NbTa4PtAl2 (Pm)

NbTa4PtAl2 was modelled from NbMo4CuAl2 (Pm; itself made from Mo3Al by substitution) by replacing Cu by Pt, then replacing Mo by Ta.

We optimised the atoms and lattice with plane-wave r2SCAN in our DFT code, keeping the symmetry. For comparison we relaxed it with the hybrid HSE06 (our DFT code), PBEsol (GPAW) and the hybrid HSEsol+SOC (our DFT code).

Computing times, on virtual CPUs of a shared AMD EPYC server
Method | k-points | One run
r2SCAN (our DFT code) | 7×7×7 | 1.9 min on 1 CPU
r2SCAN (VASP) | 7×7×7 | not given
PBEsol (GPAW) | 7×7×7 | not given
mBEEF (VASP) | 7×7×7 | not given
r2SCAN+SOC (our DFT code) | 7×7×7 | 2.2 min on 2 CPUs
HSE06 (our DFT code) | 6×6×6 | 80 s on 4 CPUs
HSEsol+SOC (our DFT code) | 6×6×6 | 3.4 min on 16 CPUs
One run is the wall time to compute the 8-atom cell from scratch, at fixed geometry with those k-points, plus any analysis of its bands, orbitals and charges, which differs between methods.

HSE06 tends to make a metal's bands too wide and its moments too large, so a GGA is often nearer to measurement. HSEsol+SOC tends to make a metal's bands too wide and its moments too large, so a GGA is often nearer to measurement. HSEsol is HSE06's screened hybrid on PBEsol in place of PBE. The density of states is a broadened average over interpolated bands, and can be 20% or more from the value at the Fermi level itself.

Method | Formation energy (eV/atom) | Volume per atom (Å³) | Density of states at E_F (states/eV per atom)
r2SCAN | −0.370 | 16.82 | 0.55
HSE06 | −0.420 | 16.77 | 0.39
PBEsol | −0.316 | 16.59 | 0.57
HSEsol+SOC | n/a | 16.42 | 0.39

It has no band gap in r2SCAN. It has none in HSE06 or HSEsol+SOC either.

At 0 K, the machine-learned potential PET-OMAD-S finds no imaginary vibration in a supercell of 64 atoms.

The crystal is monoclinic (Pm). Its primitive cell in POSCAR format:
NbTa4PtAl2
1.0
5.0938 0 0.0002
0 -5.137 0
-0.0007 0 -5.1421
Al Pt Nb Ta
2 1 1 4
Direct
0.9998 0 0.9986
0.5004 0.5 0.5015
0.5001 0 0.2491
0.7508 0.5 0.9958
0.2466 0.5 0.9922
0.0012 0.2517 0.507
0.0012 0.7483 0.507
0.4998 0 0.7489